Relaxed structures: RhAl3

A uniaxial stress strained RhAl3 along [111]. Positive strain is tensile. The atoms and the rest of the lattice relaxed, so that the only stress is the imposed one.

RhAl3 (Pm-3m), -2% uniaxial strain along [111], relaxed in PBEsol (GPAW):
{"group": "R-3m", "cell": {"a": 5.483, "c": 6.538}, "sites": [["Al", "9e", 0, 0.5, 0], ["Rh", "3a", 0, 0, 0]]}

RhAl3 (Pm-3m), -1% uniaxial strain along [111], relaxed in PBEsol (GPAW):
{"group": "R-3m", "cell": {"a": 5.465, "c": 6.605}, "sites": [["Al", "9e", 0, 0.5, 0], ["Rh", "3a", 0, 0, 0]]}

RhAl3 (Pm-3m), +1% uniaxial strain along [111], relaxed in PBEsol (GPAW):
{"group": "R-3m", "cell": {"a": 5.429, "c": 6.738}, "sites": [["Al", "9e", 0, 0.5, 0], ["Rh", "3a", 0, 0, 0]]}

RhAl3 (Pm-3m), +2% uniaxial strain along [111], relaxed in PBEsol (GPAW):
{"group": "R-3m", "cell": {"a": 5.412, "c": 6.805}, "sites": [["Al", "9e", 0, 0.5, 0], ["Rh", "3a", 0, 0, 0]]}

RhAl3 (Pm-3m), +2% uniaxial strain along [111], other dimensions held, relaxed in PBEsol (GPAW):
{"group": "R-3m", "cell": {"a": 5.447, "c": 6.805}, "sites": [["Al", "9e", 0, 0.5, 0], ["Rh", "3a", 0, 0, 0]]}
